V9Ga10Al2 (C2/m)

The starting structure is that of Fe3Ga4 (C2/m), with Fe replaced by V, and the Ga on one of its sites replaced by Al.

VASP relaxed the atoms and the lattice in PBE, with PBE PAW potentials (Al, V_pv, Ga_d), a 520 eV cutoff, Gaussian smearing of 0.1 eV and 4×4×4 k-points along the computed cell's own vectors. The spins are collinear and spin–orbit coupling is left out, so no moment has an orbital part. An atom's moment is the part within a sphere round it, so the atoms' moments needn't add up to the cell's.

Computing times, on virtual CPUs of a shared server
Method | k-points | Work | Runs | Total CPU time
PBE (VASP) | 4×4×4 | 1 cell of 21 atoms, relaxed | 6 | 9.1 h
A total includes any relaxation, mostly from another method's geometry, and further runs for band edges, spin states, other properties or references, whose cells and meshes can differ.

The PBE formation energy is against the pure elements, each relaxed by the same method, and has no fitted corrections. In a test on known compounds, such values lay typically 0.05 eV per atom from measured enthalpies, and over 0.18 in one case of ten. It doesn't show whether the crystal is stable against other compounds.

The crystal is monoclinic, C2/m (No. 12), with a = 10.343 Å, b = 8.034 Å, c = 8.098 Å, β = 103.8°. These and the sites are of the conventional cell, and the computed one has 21 atoms.

Element | Site | Position | Spin moment in PBE (μB)
Al | 4i | 0.0397, 0, 0.3496 | 0.00
V | 2a | 0, 0, 0 | 0.00
V | 4i | 0.4993, 0, 0.3376 | 0.00
V | 4i | 0.2440, 0, 0.6531 | 0.00
V | 8j | 0.3523, 0.3158, 0.1400 | 0.00
Ga | 4i | 0.2877, 0, 0.0979 | 0.00
Ga | 8j | 0.0988, 0.2888, 0.1552 | 0.00
Ga | 8j | 0.1474, 0.2915, 0.5557 | 0.00

Property | Method and value
Net spin moment of the 21-atom cell | PBE gives 0.00 μB
Formation energy | PBE gives −0.181 eV/atom
Volume | PBE gives 15.56 Å³ per atom

In PBE the state given has no atom with a moment of 0.1 μB or more, and no gap or one of under 0.1 eV. Its spins started with sizes of 2.5 μB on V. The crystal was first relaxed from a start with parallel spins, and two other patterns of signs were then tried at that geometry. Both ended with much the same moments as the first. An order that wasn't tried may lie lower. The relaxation kept the symmetry of the atoms and their starting spins. Any distortions of under 0.02 Å were then averaged out.